Relaxed structures: MgCdHgS3

In MgCdHgS3, every S atom was replaced by Se or Te. Each began in the structure of MgCdHgS3, and the atoms and the lattice relaxed within its symmetry.

MgCdHgS3 (C2221), relaxed in r2SCAN (VASP):
{"group": "C222_1", "cell": {"a": 5.829, "b": 17.384, "c": 5.837}, "sites": [["Cd", "4b", 0, 0.4186, 0.75], ["Hg", "4b", 0, 0.2467, 0.25], ["Mg", "4b", 0, 0.0816, 0.75], ["S", "4a", 0.2344, 0, 0.5], ["S", "8c", 0.2462, 0.1623, 0.9893]]}

MgCdHgS3 (C2221), relaxed in SG4 (VASP):
{"group": "C222_1", "cell": {"a": 5.788, "b": 17.262, "c": 5.803}, "sites": [["Cd", "4b", 0, 0.0813, 0.75], ["Hg", "4b", 0, 0.2526, 0.25], ["Mg", "4b", 0, 0.4179, 0.75], ["S", "4a", 0.2363, 0.5, 0], ["S", "8c", 0.2472, 0.337, 0.5084]]}

MgCdHgS3 (C2221), relaxed in PBEsol+D3(BJ) (SIESTA):
{"group": "C222_1", "cell": {"a": 5.775, "b": 17.025, "c": 5.794}, "sites": [["Cd", "4b", 0, 0.4207, 0.75], ["Hg", "4b", 0, 0.2415, 0.25], ["Mg", "4b", 0, 0.0841, 0.75], ["S", "4a", 0.2333, 0, 0.5], ["S", "8c", 0.2436, 0.337, 0.4885]]}

MgCdHgSe3 (C2221), relaxed in PBEsol (VASP):
{"group": "C222_1", "cell": {"a": 6.059, "b": 18.101, "c": 6.075}, "sites": [["Cd", "4b", 0, 0.4183, 0.75], ["Hg", "4b", 0, 0.2481, 0.25], ["Mg", "4b", 0, 0.0824, 0.75], ["Se", "4a", 0.2395, 0, 0.5], ["Se", "8c", 0.248, 0.1636, 0.9939]]}

MgCdHgSe3 (C2221), relaxed in PBEsol+D3(BJ) (SIESTA) (doubtful: this method may have relaxed the cell to another structure than the given one):
{"group": "C222_1", "cell": {"a": 5.986, "b": 17.768, "c": 5.989}, "sites": [["Cd", "4b", 0, 0.0794, 0.75], ["Hg", "4b", 0, 0.286, 0.25], ["Mg", "4b", 0, 0.4126, 0.75], ["Se", "4a", 0.2282, 0.5, 0], ["Se", "8c", 0.2145, 0.1667, 0.0347]]}

MgCdHgTe3 (C2221), relaxed in PBEsol (VASP):
{"group": "C222_1", "cell": {"a": 6.485, "b": 19.405, "c": 6.496}, "sites": [["Cd", "4b", 0, 0.4171, 0.75], ["Hg", "4b", 0, 0.2496, 0.25], ["Mg", "4b", 0, 0.0831, 0.75], ["Te", "4a", 0.246, 0, 0.5], ["Te", "8c", 0.249, 0.1656, 0.9982]]}

MgCdHgTe3 (C2221), relaxed in SG4 (VASP):
{"group": "C222_1", "cell": {"a": 6.482, "b": 19.392, "c": 6.49}, "sites": [["Cd", "4b", 0, 0.4171, 0.75], ["Hg", "4b", 0, 0.2493, 0.25], ["Mg", "4b", 0, 0.083, 0.75], ["Te", "4a", 0.2456, 0, 0.5], ["Te", "8c", 0.2491, 0.1656, 0.9975]]}

MgCdHgTe3 (C2221), relaxed in PBEsol+D3(BJ) (SIESTA):
{"group": "C222_1", "cell": {"a": 6.427, "b": 19.222, "c": 6.447}, "sites": [["Cd", "4b", 0, 0.0817, 0.75], ["Hg", "4b", 0, 0.2508, 0.25], ["Mg", "4b", 0, 0.4164, 0.75], ["Te", "4a", 0.244, 0.5, 0], ["Te", "8c", 0.2496, 0.1655, 0.0014]]}

MgCdHgSe3 (C2221), held on the lattice of MgCdHgS3, relaxed in r2SCAN (VASP):
{"group": "C222_1", "cell": {"a": 5.829, "b": 17.385, "c": 5.837}, "sites": [["Cd", "4b", 0, 0.422, 0.75], ["Hg", "4b", 0, 0.1984, 0.25], ["Mg", "4b", 0, 0.09, 0.75], ["Se", "4a", 0.2171, 0, 0.5], ["Se", "8c", 0.2049, 0.3316, 0.4548]]}

MgCdHgSe3 (C2221), held on the lattice of MgCdHgS3, relaxed in PBEsol (VASP):
{"group": "C222_1", "cell": {"a": 5.791, "b": 17.282, "c": 5.807}, "sites": [["Cd", "4b", 0, 0.0757, 0.75], ["Hg", "4b", 0, 0.3023, 0.25], ["Mg", "4b", 0, 0.4068, 0.75], ["Se", "4a", 0.2126, 0.5, 0], ["Se", "8c", 0.1966, 0.1693, 0.0433]]}

MgCdHgSe3 (C2221), held on the lattice of MgCdHgS3, relaxed in PBEsol+D3(BJ) (SIESTA):
{"group": "C222_1", "cell": {"a": 5.777, "b": 17.014, "c": 5.796}, "sites": [["Cd", "4b", 0, 0.4324, 0.75], ["Hg", "4b", 0, 0.1936, 0.25], ["Mg", "4b", 0, 0.1015, 0.75], ["Se", "4a", 0.1932, 0, 0.5], ["Se", "8c", 0.1809, 0.3301, 0.4623]]}
